Magnetic moments of Rb2NaCo3F12 (C2/m)

The starting structure is that of Cs2LiV3F12 (R-3m), with V replaced by Co, Cs replaced by Rb, and Li replaced by Na.

VASP relaxed the atoms and the lattice in PBE+U, with PBE PAW potentials (F, Na_pv, Co, Rb_sv), a 520 eV cutoff, Gaussian smearing of 0.05 eV, U = 3.32 eV on Co d and 4×4×4 k-points along the computed cell's own vectors. r2SCAN was run once at that geometry, with no U, from the same starting spins. The spins are collinear and spin–orbit coupling is left out, so no moment has an orbital part. An atom's moment is the part within a sphere round it, so the atoms' moments needn't add up to the cell's. In a test, such moments on V to Ni lay typically 0.2 to 0.4 μB from measured ordered moments. In a test, a search of spin orders like the one below ended with antiparallel spins for three in four known antiferromagnets, and with parallel ones for seven in eight ferromagnets.

Computing times, on virtual CPUs of a shared Intel Xeon server
Method | k-points | Work | Runs | Total CPU time
PBE+U (VASP) | 4×4×4 | 1 cell of 18 atoms, relaxed | 12 | 5.2 h
r2SCAN (VASP) | 4×4×4 | 1 cell of 18 atoms, fixed geometry | 1 | 1.8 h
A total includes any relaxation, mostly from another method's geometry, and further runs for band edges, spin states, other properties or references, whose cells and meshes can differ.

The relaxed crystal lies within 0.1 Å of the higher symmetry R-3m. In a test of crystals so near a higher symmetry, about one in twenty had stopped over 1 meV per atom short of its minimum. The PBE+U formation energy is against the pure elements, each relaxed by the same method but with no U on Co. It includes the fitted corrections of Wang et al. (2021) that the Materials Project uses: −0.462 eV for each F and −1.638 eV for each Co. In a test on known compounds, such values lay typically 0.05 eV per atom from measured enthalpies, and over 0.18 in one case of ten. It doesn't show whether the crystal is stable against other compounds.

The crystal is monoclinic, C2/m (No. 12), with a = 12.440 Å, b = 7.496 Å, c = 7.265 Å, β = 122.8°. These and the sites are of the conventional cell, and the computed one has 18 atoms.

Element | Site | Position | Spin moment in PBE+U (μB) | Spin moment in r2SCAN (μB)
F | 8j | 0.3956, 0.3067, 0.2977 | 0.00 | 0.00
F | 8j | 0.1430, 0.2439, 0.1010 | 0.17 | 0.19
F | 4i | 0.1008, 0, 0.3862 | −0.17 | −0.18
F | 4i | 0.3017, 0, 0.0976 | 0.14 | 0.15
Na | 2a | 0, 0, 0 | 0.00 | 0.00
Co | 4e | 1/4, 1/4, 0 | 3.26 | 3.22
Co | 2c | 0, 0, 1/2 | −3.23 | −3.20
Rb | 4i | 0.3821, 0, 0.6167 | 0.00 | 0.00

Net spin moment of the 18-atom cell: PBE+U gives 4.00 μB, r2SCAN gives 3.99 μB
Formation energy: PBE+U gives −2.567 eV/atom
Volume: PBE+U gives 15.81 Å³ per atom

In PBE+U the state given has antiparallel spins that don't cancel, and a gap at the computed k-points. Its spins started with sizes of 4 μB on Co. The crystal was first relaxed from a start with parallel spins, and one other pattern of signs was then tried at that geometry. That lay 44 meV per atom of Co below the first state, so it was relaxed in its turn and is the one given. The first had parallel spins, with a net moment of 12.00 μB for this cell. An order that wasn't tried may lie lower. The same was done from low starting moments on Co, which ended 111 meV per atom higher, with no moment on Co. The relaxation kept the symmetry of the atoms and their starting spins. Any distortions of under 0.02 Å were then averaged out. The crystal started in the space group R-3m and ended in C2/m. That change may belong to this one state at 0 K, and need not be seen in a sample.